Relaxed structures: Cr5Rh

In Cr5Rh, one Cr atom in 20 (13-fold site) was replaced by Mn, Co or Mo. All runs used one cell of 24 atoms, in which the atoms and the lattice relaxed.

Cr5Rh (P4/mmm), spin-polarized, relaxed in r2SCAN (doubtful):
{"group": "P4/mmm", "cell": {"a": 2.967, "c": 9.011}, "sites": [["Cr", "1a", 0, 0, 0], ["Cr", "2g", 0, 0, 0.3235], ["Cr", "2h", 0.5, 0.5, 0.1646], ["Rh", "1d", 0.5, 0.5, 0.5]]}

Mn substituting for Cr (13-fold site) in Cr5Rh (P4/mmm), 1 in 20, spin-polarized, relaxed in r2SCAN (doubtful):
{"group": "I4mm", "cell": {"a": 5.954, "c": 18.011}, "sites": [["Cr", "2a", 0, 0, 0.0002], ["Cr", "2a", 0, 0, 0.337], ["Cr", "2a", 0, 0, 0.4997], ["Cr", "2a", 0, 0, 0.6617], ["Cr", "2a", 0, 0, 0.838], ["Cr", "4b", 0, 0.5, 0.1617], ["Cr", "4b", 0, 0.5, 0.3379], ["Cr", "4b", 0, 0.5, 0.4999], ["Cr", "8c", 0.2497, 0.2497, 0.5821], ["Cr", "8c", 0.25, 0.25, 0.4175], ["Mn", "2a", 0, 0, 0.1652], ["Rh", "8c", 0.2485, 0.2485, 0.7502]]}

Mn substituting for Cr (13-fold site) in Cr5Rh (P4/mmm), 1 in 20, spin-polarized, relaxed in PBEsol (doubtful):
{"group": "I4mm", "cell": {"a": 5.656, "c": 17.594}, "sites": [["Cr", "2a", 0, 0, 0.0005], ["Cr", "2a", 0, 0, 0.3441], ["Cr", "2a", 0, 0, 0.4996], ["Cr", "2a", 0, 0, 0.6551], ["Cr", "2a", 0, 0, 0.8443], ["Cr", "4b", 0, 0.5, 0.1555], ["Cr", "4b", 0, 0.5, 0.3445], ["Cr", "4b", 0, 0.5, 0.5], ["Cr", "8c", 0.2488, 0.2488, 0.5803], ["Cr", "8c", 0.25, 0.25, 0.4197], ["Mn", "2a", 0, 0, 0.1557], ["Rh", "8c", 0.2495, 0.2495, 0.7502]]}

Co substituting for Cr (13-fold site) in Cr5Rh (P4/mmm), 1 in 20, spin-polarized, relaxed in r2SCAN (doubtful):
{"group": "I4mm", "cell": {"a": 5.931, "c": 17.94}, "sites": [["Co", "2a", 0, 0, 0.1637], ["Cr", "2a", 0, 0, 0.0023], ["Cr", "2a", 0, 0, 0.3363], ["Cr", "2a", 0, 0, 0.4998], ["Cr", "2a", 0, 0, 0.6619], ["Cr", "2a", 0, 0, 0.8389], ["Cr", "4b", 0, 0.5, 0.0002], ["Cr", "4b", 0, 0.5, 0.1614], ["Cr", "4b", 0, 0.5, 0.3377], ["Cr", "8c", 0.2496, 0.2496, 0.5824], ["Cr", "8c", 0.2499, 0.2499, 0.9177], ["Rh", "8c", 0.2496, 0.2496, 0.7495]]}

Co substituting for Cr (13-fold site) in Cr5Rh (P4/mmm), 1 in 20, spin-polarized, relaxed in PBEsol (doubtful):
{"group": "I4mm", "cell": {"a": 5.625, "c": 17.643}, "sites": [["Co", "2a", 0, 0, 0.1524], ["Cr", "2a", 0, 0, 0.0008], ["Cr", "2a", 0, 0, 0.3446], ["Cr", "2a", 0, 0, 0.4989], ["Cr", "2a", 0, 0, 0.6547], ["Cr", "2a", 0, 0, 0.8424], ["Cr", "4b", 0, 0.5, 0.1552], ["Cr", "4b", 0, 0.5, 0.3442], ["Cr", "4b", 0, 0.5, 0.4998], ["Cr", "8c", 0.248, 0.248, 0.5802], ["Cr", "8c", 0.2498, 0.2498, 0.9205], ["Rh", "8c", 0.2474, 0.2474, 0.2511]]}

Mo substituting for Cr (13-fold site) in Cr5Rh (P4/mmm), 1 in 20, spin-polarized, relaxed in r2SCAN (doubtful):
{"group": "I4mm", "cell": {"a": 5.959, "c": 18.115}, "sites": [["Cr", "2a", 0, 0, 0.0004], ["Cr", "2a", 0, 0, 0.341], ["Cr", "2a", 0, 0, 0.4999], ["Cr", "2a", 0, 0, 0.6594], ["Cr", "2a", 0, 0, 0.8402], ["Cr", "4b", 0, 0.5, 0.1606], ["Cr", "4b", 0, 0.5, 0.3386], ["Cr", "4b", 0, 0.5, 0.4995], ["Cr", "8c", 0.2499, 0.2499, 0.5813], ["Cr", "8c", 0.25, 0.25, 0.4178], ["Mo", "2a", 0, 0, 0.1685], ["Rh", "8c", 0.2481, 0.2481, 0.7491]]}

Mo substituting for Cr (13-fold site) in Cr5Rh (P4/mmm), 1 in 20, spin-polarized, relaxed in PBEsol:
{"group": "I4mm", "cell": {"a": 5.65, "c": 17.791}, "sites": [["Cr", "2a", 0, 0, 0.001], ["Cr", "2a", 0, 0, 0.3421], ["Cr", "2a", 0, 0, 0.4982], ["Cr", "2a", 0, 0, 0.6524], ["Cr", "2a", 0, 0, 0.8498], ["Cr", "4b", 0, 0.5, 0.1551], ["Cr", "4b", 0, 0.5, 0.3452], ["Cr", "4b", 0, 0.5, 0.4994], ["Cr", "8c", 0.2482, 0.2482, 0.5772], ["Cr", "8c", 0.2489, 0.2489, 0.4195], ["Mo", "2a", 0, 0, 0.1625], ["Rh", "8c", 0.2359, 0.2359, 0.7519]]}
